Relaxed structures: Mg8Cu5AuGe2

Hydrostatic pressure was applied to Mg8Cu5AuGe2. The atoms and the lattice relaxed at each pressure.

Mg8Cu5AuGe2 (C2/m), relaxed in BEEF-vdW (VASP):
{"group": "C2/m", "cell": {"a": 15.311, "b": 4.573, "c": 7.943, "beta": 99.61}, "sites": [["Au", "2d", 0, 0.5, 0.5], ["Cu", "2a", 0, 0, 0], ["Cu", "4i", 0.1201, 0, 0.3703], ["Cu", "4i", 0.1219, 0.5, 0.8773], ["Ge", "4i", 0.2498, 0.5, 0.2486], ["Mg", "4i", 0.0595, 0.5, 0.1822], ["Mg", "4i", 0.0612, 0, 0.6915], ["Mg", "4i", 0.1824, 0, 0.0612], ["Mg", "4i", 0.1856, 0.5, 0.5616]]}

Mg8Cu5AuGe2 (C2/m), at 2 GPa, relaxed in r2SCAN (VASP):
{"group": "C2/m", "cell": {"a": 14.943, "b": 4.445, "c": 7.721, "beta": 99.51}, "sites": [["Au", "2d", 0, 0.5, 0.5], ["Cu", "2a", 0, 0, 0], ["Cu", "4i", 0.1183, 0, 0.3705], ["Cu", "4i", 0.1215, 0.5, 0.8762], ["Ge", "4i", 0.2499, 0, 0.7522], ["Mg", "4i", 0.0594, 0.5, 0.182], ["Mg", "4i", 0.0613, 0, 0.6919], ["Mg", "4i", 0.1819, 0, 0.0618], ["Mg", "4i", 0.1855, 0.5, 0.5609]]}

Mg8Cu5AuGe2 (C2/m), at 2 GPa, relaxed in PBEsol (VASP):
{"group": "C2/m", "cell": {"a": 14.885, "b": 4.447, "c": 7.719, "beta": 99.58}, "sites": [["Au", "2d", 0, 0.5, 0.5], ["Cu", "2a", 0, 0, 0], ["Cu", "4i", 0.1195, 0, 0.3718], ["Cu", "4i", 0.1235, 0.5, 0.876], ["Ge", "4i", 0.2499, 0, 0.7528], ["Mg", "4i", 0.059, 0.5, 0.1817], ["Mg", "4i", 0.0609, 0, 0.6919], ["Mg", "4i", 0.1816, 0, 0.062], ["Mg", "4i", 0.1857, 0.5, 0.5605]]}

Mg8Cu5AuGe2 (C2/m), at 2 GPa, relaxed in BEEF-vdW (VASP):
{"group": "C2/m", "cell": {"a": 15.154, "b": 4.528, "c": 7.865, "beta": 99.59}, "sites": [["Au", "2d", 0, 0.5, 0.5], ["Cu", "2a", 0, 0, 0], ["Cu", "4i", 0.1202, 0, 0.3706], ["Cu", "4i", 0.1226, 0.5, 0.8771], ["Ge", "4i", 0.2498, 0.5, 0.2484], ["Mg", "4i", 0.0595, 0.5, 0.1818], ["Mg", "4i", 0.0613, 0, 0.692], ["Mg", "4i", 0.1824, 0, 0.0614], ["Mg", "4i", 0.1859, 0.5, 0.5615]]}

Mg8Cu5AuGe2 (C2/m), at 4 GPa, relaxed in r2SCAN (VASP):
{"group": "C2/m", "cell": {"a": 14.822, "b": 4.413, "c": 7.663, "beta": 99.53}, "sites": [["Au", "2d", 0, 0.5, 0.5], ["Cu", "2a", 0, 0, 0], ["Cu", "4i", 0.1186, 0, 0.3711], ["Cu", "4i", 0.1224, 0.5, 0.8759], ["Ge", "4i", 0.2498, 0, 0.7525], ["Mg", "4i", 0.0594, 0.5, 0.1816], ["Mg", "4i", 0.0613, 0, 0.6923], ["Mg", "4i", 0.1818, 0, 0.0621], ["Mg", "4i", 0.1858, 0.5, 0.5607]]}

Mg8Cu5AuGe2 (C2/m), at 4 GPa, relaxed in PBEsol (VASP):
{"group": "C2/m", "cell": {"a": 14.768, "b": 4.413, "c": 7.66, "beta": 99.57}, "sites": [["Au", "2d", 0, 0.5, 0.5], ["Cu", "2a", 0, 0, 0], ["Cu", "4i", 0.1196, 0, 0.3724], ["Cu", "4i", 0.124, 0.5, 0.8756], ["Ge", "4i", 0.2497, 0, 0.753], ["Mg", "4i", 0.0591, 0.5, 0.1813], ["Mg", "4i", 0.061, 0, 0.6924], ["Mg", "4i", 0.1816, 0, 0.0624], ["Mg", "4i", 0.186, 0.5, 0.5604]]}

Mg8Cu5AuGe2 (C2/m), at 4 GPa, relaxed in BEEF-vdW (VASP):
{"group": "C2/m", "cell": {"a": 15.017, "b": 4.488, "c": 7.796, "beta": 99.57}, "sites": [["Au", "2d", 0, 0.5, 0.5], ["Cu", "2a", 0, 0, 0], ["Cu", "4i", 0.1202, 0, 0.3709], ["Cu", "4i", 0.1233, 0.5, 0.8767], ["Ge", "4i", 0.2498, 0.5, 0.2481], ["Mg", "4i", 0.0594, 0.5, 0.1814], ["Mg", "4i", 0.0615, 0, 0.6925], ["Mg", "4i", 0.1824, 0, 0.0615], ["Mg", "4i", 0.1862, 0.5, 0.5613]]}

Mg8Cu5AuGe2 (C2/m), at 8 GPa, relaxed in r2SCAN (VASP):
{"group": "C2/m", "cell": {"a": 14.619, "b": 4.357, "c": 7.562, "beta": 99.56}, "sites": [["Au", "2d", 0, 0.5, 0.5], ["Cu", "2a", 0, 0, 0], ["Cu", "4i", 0.1191, 0, 0.3725], ["Cu", "4i", 0.1232, 0.5, 0.8754], ["Ge", "4i", 0.2496, 0, 0.7529], ["Mg", "4i", 0.0596, 0.5, 0.1811], ["Mg", "4i", 0.0613, 0, 0.6931], ["Mg", "4i", 0.1818, 0, 0.0626], ["Mg", "4i", 0.1864, 0.5, 0.5605]]}

Mg8Cu5AuGe2 (C2/m), at 8 GPa, relaxed in PBEsol (VASP):
{"group": "C2/m", "cell": {"a": 14.566, "b": 4.354, "c": 7.558, "beta": 99.57}, "sites": [["Au", "2d", 0, 0.5, 0.5], ["Cu", "2a", 0, 0, 0], ["Cu", "4i", 0.1197, 0, 0.3734], ["Cu", "4i", 0.1249, 0.5, 0.8755], ["Ge", "4i", 0.2496, 0, 0.7535], ["Mg", "4i", 0.0591, 0.5, 0.1808], ["Mg", "4i", 0.0612, 0, 0.6932], ["Mg", "4i", 0.1816, 0, 0.0629], ["Mg", "4i", 0.1865, 0.5, 0.5602]]}

Mg8Cu5AuGe2 (C2/m), at 8 GPa, relaxed in BEEF-vdW (VASP):
{"group": "C2/m", "cell": {"a": 14.79, "b": 4.419, "c": 7.678, "beta": 99.54}, "sites": [["Au", "2d", 0, 0.5, 0.5], ["Cu", "2a", 0, 0, 0], ["Cu", "4i", 0.1202, 0, 0.3719], ["Cu", "4i", 0.1241, 0.5, 0.8764], ["Ge", "4i", 0.2498, 0.5, 0.2473], ["Mg", "4i", 0.0594, 0.5, 0.181], ["Mg", "4i", 0.0618, 0, 0.6934], ["Mg", "4i", 0.1822, 0, 0.0622], ["Mg", "4i", 0.1868, 0.5, 0.5611]]}
